Cubic IrPdCuGa from first principles

The starting structure is a calculated one from the Alexandria database (agm001341188).

r2SCAN: meta-GGA DFT (our DFT code), gave the structure
HSE06: hybrid DFT (our DFT code), relaxed for itself

Computing times, on virtual CPUs of a shared AMD EPYC server
Method | k-points | One run
r2SCAN (our DFT code) | 10×10×10 | 26 s on 1 CPU
MS0 (VASP) | 10×10×10 | not given
r2SCAN+rVV10+SOC (our DFT code) | 10×10×10 | 35 s on 1 CPU
HSEsol+SOC (our DFT code) | 8×8×8 | 95 s on 8 CPUs
HSE06 (our DFT code) | 8×8×8 | 43 s on 2 CPUs
One run is the wall time to compute the 4-atom cell from scratch, at fixed geometry with those k-points, plus any analysis of its bands, orbitals and charges, which differs between methods.

The plasma energy is the unscreened one, from the bands' slopes on the Fermi surface, which was sampled on a fine grid of its own, and not on the k-mesh. It is not the plasmon's energy, which is shifted by transitions between bands. Among metals that have been measured, Drude fits to optical data mostly come within 10% of such values for simple and noble metals. They are up to about 40% lower for transition metals and their compounds, and lower still for strongly correlated ones. Spin-orbit coupling can matter with Ir: in tests on metals with 5d elements, it lowered the plasma energy by 5% typically and 17% at most. The resistivity is only the part that phonons cause in a perfect, ordered crystal, by the Boltzmann equation with harmonic phonons and no thermal expansion. In tests, half of 74 compounds measured 1.1 to 2 times r2SCAN's value, or 1.2 to 2.1 times PBEsol's, in part from their defects. A quarter measured more, carbides often several times as much, and a few about a third less than was computed. Spin-orbit coupling is left out, and can matter with Ir: in tests with Ta, W, Re, Ir and Pt, leaving it out put the resistivity 4 to 36% low. HSE06 tends to make a metal's bands too wide and its moments too large, so a GGA is often nearer to measurement.

Cubic, F-43m (No. 216), with a = 5.995 Å
Cu 4c (1/4, 1/4, 1/4)
Ga 4d (1/4, 1/4, 3/4)
Pd 4b (0, 0, 1/2)
Ir 4a (0, 0, 0)

At 0 K, r2SCAN finds no imaginary vibration in a supercell of 256 atoms.

Method | Formation energy (eV/atom) | Volume per atom (Å³) | Resistivity from phonons at 300 K (mean over directions), in μΩ cm | Drude plasma energy (mean over directions), in eV
r2SCAN | −0.334 | 13.46 | 4.96 | 5.38
HSE06 | −0.439 | 13.49 | n/a | n/a

It has no band gap in r2SCAN. It has none in HSEsol+SOC or HSE06 either.